Relaxed structures: LiGaTi2O6

In LiGaTi2O6, every Ti atom was replaced by Zr or Hf. Each began in the structure of LiGaTi2O6, and the atoms and the lattice relaxed within its symmetry.

LiGaHf2O6 (P4/mmm), held on the lattice of LiGaTi2O6, relaxed in PBE (VASP):
{"group": "P4/mmm", "cell": {"a": 3.862, "c": 7.628}, "sites": [["Ga", "1c", 0.5, 0.5, 0], ["Hf", "2g", 0, 0, 0.2498], ["Li", "1d", 0.5, 0.5, 0.5], ["O", "1a", 0, 0, 0], ["O", "1b", 0, 0, 0.5], ["O", "4i", 0, 0.5, 0.2039]]}
